Relaxed structures: W3MoSe4Te4

In W3MoSe4Te4, a fraction x of the Te atoms was replaced by S. Every composition used one cell of 12 atoms with 4 of these sites, and the atoms and the lattice relaxed.

W3MoSe4Te4 (Pm), relaxed in PBE+D3(BJ) (GPAW):
{"group": "Pm", "cell": {"a": 5.84, "b": 3.387, "c": 13.397, "beta": 91.63}, "sites": [["Mo", "1b", 0.8246, 0.5, 0.7513], ["Se", "1a", 0.325, 0, 0.1281], ["Se", "1a", 0.6636, 0, 0.6259], ["Se", "1a", 0.6769, 0, 0.8753], ["Se", "1b", 0.8399, 0.5, 0.3713], ["Te", "1a", 0.3413, 0, 0.3898], ["Te", "1b", 0.1549, 0.5, 0.6139], ["Te", "1b", 0.1768, 0.5, 0.8878], ["Te", "1b", 0.8208, 0.5, 0.1079], ["W", "1a", 0.3457, 0, 0.7501], ["W", "1a", 0.6664, 0, 0.2495], ["W", "1b", 0.164, 0.5, 0.2491]]}

W3MoSe4S4 (Pm), relaxed in PBE+D3(BJ) (GPAW):
{"group": "Pm", "cell": {"a": 5.558, "b": 3.213, "c": 12.519, "beta": 90.9}, "sites": [["Mo", "1b", 0.8382, 0.5, 0.7502], ["S", "1a", 0.3372, 0, 0.3723], ["S", "1b", 0.1641, 0.5, 0.6259], ["S", "1b", 0.1712, 0.5, 0.8749], ["S", "1b", 0.8292, 0.5, 0.1271], ["Se", "1a", 0.3271, 0, 0.1112], ["Se", "1a", 0.6611, 0, 0.6153], ["Se", "1a", 0.6727, 0, 0.8859], ["Se", "1b", 0.8379, 0.5, 0.3874], ["W", "1a", 0.329, 0, 0.7508], ["W", "1a", 0.6658, 0, 0.2495], ["W", "1b", 0.1666, 0.5, 0.2496]]}
